Relaxed structures: HfZr2TaSe8

In HfZr2TaSe8, one Se atom in 16 (site 4 of 4) was replaced by P, Cl or Sb. All runs used one cell of 24 atoms, in which the atoms and the lattice relaxed.

HfZr2TaSe8 (C2/m), relaxed in r2SCAN+D3(BJ)-ATM:
{"group": "C2/m", "cell": {"a": 25.733, "b": 3.697, "c": 6.419, "beta": 104.32}, "sites": [["Hf", "2a", 0, 0, 0], ["Se", "4i", 0.0624, 0, 0.7222], ["Se", "4i", 0.0629, 0.5, 0.2373], ["Se", "4i", 0.1854, 0.5, 0.0187], ["Se", "4i", 0.1856, 0, 0.5197], ["Ta", "2d", 0, 0.5, 0.5], ["Zr", "4i", 0.2498, 0, 0.2498]]}

P substituting for Se (site 4 of 4) in HfZr2TaSe8 (C2/m), 1 in 16, relaxed in r2SCAN+D3(BJ):
24
Lattice="-0.0001 -7.3663 0.0001 1.5745 -3.6831 -6.202 12.6423 -1.8414 -0.0778" pbc="T T T"
Se 6.203 -9.194 -6.116
Se 6.202 -5.538 -6.116
Zr 7.552 -11.049 -4.724
Se 2.812 -9.208 -4.733
Zr 7.509 -7.366 -4.686
Se 2.805 -5.524 -4.731
Se 12.154 -9.216 -4.563
Se 12.154 -5.516 -4.565
Se 8.818 -9.199 -3.261
Se 8.819 -5.534 -3.261
Ta 13.404 -7.363 -3.19
Ta 13.423 -3.685 -3.184
Se 5.429 -7.366 -3.026
Se 5.448 -3.683 -3.005
Se 2.034 -7.362 -1.735
Se 2.035 -3.687 -1.735
Se 11.38 -7.366 -1.551
Se 11.391 -3.683 -1.555
Zr 6.76 -9.168 -1.55
Zr 6.761 -5.565 -1.55
P 7.913 -7.367 -0.175
Hf 12.634 -9.207 -0.084
Hf 12.635 -5.524 -0.081
Se 8.036 -3.683 -0.134

P substituting for Se (site 4 of 4) in HfZr2TaSe8 (C2/m), 1 in 16, relaxed in rVV10:
24
Lattice="0 -7.4506 -0.0001 1.5925 -3.7253 -6.2696 12.7252 -1.8626 -0.0942" pbc="T T T"
Se 6.231 -9.3 -6.195
Se 6.23 -5.602 -6.195
Zr 7.609 -11.176 -4.787
Se 2.863 -9.314 -4.782
Se 2.856 -5.587 -4.78
Zr 7.56 -7.451 -4.746
Se 12.217 -9.322 -4.634
Se 12.217 -5.579 -4.636
Se 8.895 -9.305 -3.303
Se 8.896 -5.597 -3.303
Ta 13.498 -7.447 -3.24
Ta 13.518 -3.728 -3.233
Se 5.448 -7.45 -3.07
Se 5.469 -3.726 -3.048
Se 2.076 -7.446 -1.747
Se 2.077 -3.729 -1.747
Zr 6.808 -9.271 -1.573
Se 11.434 -7.451 -1.583
Zr 6.809 -5.631 -1.573
Se 11.446 -3.725 -1.588
P 7.971 -7.451 -0.185
Hf 12.72 -9.313 -0.1
Hf 12.72 -5.588 -0.096
Se 8.105 -3.725 -0.141

Cl substituting for Se (site 4 of 4) in HfZr2TaSe8 (C2/m), 1 in 16, relaxed in r2SCAN+D3(BJ):
24
Lattice="0.0001 -7.3411 0.0001 1.5629 -3.6705 -6.1801 12.8172 -1.8355 -0.0093" pbc="T T T"
Hf 1.571 -7.341 -6.177
Hf 1.571 -3.671 -6.177
Se 6.286 -9.189 -6.076
Se 6.285 -5.493 -6.076
Se 2.829 -9.175 -4.71
Se 2.827 -5.507 -4.709
Zr 7.581 -7.341 -4.642
Zr 7.548 -3.671 -4.602
Se 12.338 -9.178 -4.475
Se 12.339 -5.504 -4.473
Se 8.898 -9.187 -3.207
Se 8.898 -5.496 -3.207
Ta 0.783 -5.508 -3.089
Ta 0.791 -1.833 -3.083
Se 5.502 -7.341 -2.961
Se 5.466 -3.671 -2.984
Se 2.054 -7.339 -1.71
Se 2.054 -3.672 -1.711
Zr 6.793 -5.467 -1.577
Zr 6.793 -1.874 -1.577
Se 11.563 -7.341 -1.471
Se 11.568 -3.671 -1.472
Cl 8.03 -7.341 -0.141
Se 8.124 -3.67 -0.129

Cl substituting for Se (site 4 of 4) in HfZr2TaSe8 (C2/m), 1 in 16, relaxed in rVV10:
24
Lattice="0.0001 -7.4291 0 1.5832 -3.7146 -6.25 12.8537 -1.8575 -0.0423" pbc="T T T"
Se 6.297 -9.299 -6.164
Hf 1.59 -7.429 -6.247
Se 6.297 -5.559 -6.165
Hf 1.59 -3.715 -6.247
Se 2.877 -9.285 -4.762
Se 2.873 -5.573 -4.761
Zr 7.615 -7.429 -4.711
Zr 7.583 -3.715 -4.668
Se 12.354 -9.289 -4.564
Se 12.354 -5.57 -4.562
Se 8.958 -9.296 -3.257
Se 8.959 -5.562 -3.257
Ta 13.643 -7.432 -3.167
Ta 0.8 -1.855 -3.117
Se 5.504 -7.429 -3.012
Se 5.467 -3.715 -3.036
Se 2.092 -7.427 -1.725
Se 2.092 -3.717 -1.726
Zr 6.821 -5.531 -1.611
Zr 6.82 -1.899 -1.611
Se 11.57 -7.429 -1.521
Se 11.575 -3.715 -1.523
Cl 8.07 -7.429 -0.158
Se 8.175 -3.714 -0.142

Sb substituting for Se (site 4 of 4) in HfZr2TaSe8 (C2/m), 1 in 16, relaxed in r2SCAN+D3(BJ):
24
Lattice="-0.0001 -7.3678 0.0001 1.5808 -3.6838 -6.2051 12.8631 -1.8417 -0.0346" pbc="T T T"
Se 6.284 -9.2 -6.104
Se 6.284 -5.536 -6.105
Se 2.836 -9.209 -4.737
Zr 7.608 -7.368 -4.665
Se 2.838 -5.527 -4.734
Zr 7.543 -3.684 -4.666
Se 12.404 -9.221 -4.525
Se 12.405 -5.514 -4.526
Se 8.892 -9.208 -3.242
Se 8.893 -5.527 -3.242
Ta 0.803 -9.21 -3.11
Ta 0.794 -5.526 -3.106
Se 5.504 -7.368 -3.007
Se 5.472 -3.684 -3.003
Se 2.061 -7.364 -1.73
Se 2.059 -3.687 -1.729
Zr 6.774 -5.515 -1.579
Zr 6.774 -1.853 -1.579
Se 11.625 -7.368 -1.51
Se 11.627 -3.683 -1.512
Sb 8.399 -7.368 -0.053
Se 8.108 -3.684 -0.123
Hf 0.018 -7.371 -0.007
Hf 0.015 -3.68 -0.007

Sb substituting for Se (site 4 of 4) in HfZr2TaSe8 (C2/m), 1 in 16, relaxed in rVV10:
24
Lattice="-0.0001 -7.4503 0 1.5978 -3.7251 -6.2718 12.9432 -1.8624 -0.0498" pbc="T T T"
Se 6.307 -9.302 -6.183
Se 6.306 -5.598 -6.183
Se 2.887 -9.312 -4.785
Se 2.891 -5.589 -4.782
Zr 7.659 -7.45 -4.724
Zr 7.586 -3.725 -4.725
Se 12.465 -9.323 -4.591
Se 12.467 -5.577 -4.592
Se 8.968 -9.313 -3.283
Se 8.968 -5.587 -3.283
Ta 0.817 -9.313 -3.141
Se 5.519 -7.45 -3.052
Ta 0.809 -5.588 -3.136
Se 5.481 -3.725 -3.048
Se 2.107 -7.447 -1.74
Se 2.105 -3.729 -1.738
Zr 6.811 -5.575 -1.607
Zr 6.811 -1.875 -1.607
Se 11.679 -7.451 -1.541
Se 11.678 -3.724 -1.542
Sb 8.469 -7.45 -0.06
Se 8.176 -3.725 -0.133
Hf 0.023 -7.455 -0.006
Hf 0.019 -3.721 -0.006

Sb substituting for Se (site 4 of 4) in HfZr2TaSe8 (C2/m), 1 in 16, relaxed in r2SCAN+D3(BJ)-ATM:
24
Lattice="-0.0001 -7.3791 0 1.5836 -3.6895 -6.2139 12.9596 -1.8447 -0.0158" pbc="T T T"
Se 6.335 -9.214 -6.102
Se 6.335 -5.544 -6.102
Se 2.838 -9.223 -4.745
Zr 7.659 -7.379 -4.661
Se 2.84 -5.535 -4.742
Zr 7.594 -3.69 -4.663
Se 12.503 -9.234 -4.512
Se 12.504 -5.524 -4.513
Se 8.941 -9.222 -3.237
Se 8.941 -5.536 -3.237
Ta 0.804 -9.224 -3.116
Ta 0.796 -5.534 -3.111
Se 5.553 -7.379 -3.001
Se 5.522 -3.689 -2.997
Se 2.062 -7.376 -1.734
Se 2.06 -3.693 -1.733
Zr 6.821 -5.524 -1.571
Zr 6.821 -1.855 -1.571
Se 11.723 -7.379 -1.494
Se 11.725 -3.689 -1.495
Se 8.155 -3.69 -0.115
Hf 0.018 -7.382 -0.008
Sb 8.449 -7.379 -0.043
Hf 0.016 -3.686 -0.008
